Relaxed structures: FeCo3

The crystal structure of FeCo3 was changed from Pmm2 to P4/mmm or Pm-3m. The composition was held, and the atoms and the lattice relaxed within each structure's symmetry.

FeCo3 (P4/mmm), spin-polarized, relaxed in PBE (VASP):
{"group": "P4/mmm", "cell": {"a": 2.501, "c": 7.113}, "sites": [["Co", "1b", 0, 0, 0.5], ["Co", "2h", 0.5, 0.5, 0.2577], ["Fe", "1a", 0, 0, 0]]}

FeCo3 (Pm-3m), spin-polarized, relaxed in PBE (VASP):
{"group": "Pm-3m", "cell": {"a": 3.542}, "sites": [["Co", "3c", 0, 0.5, 0.5], ["Fe", "1a", 0, 0, 0]]}
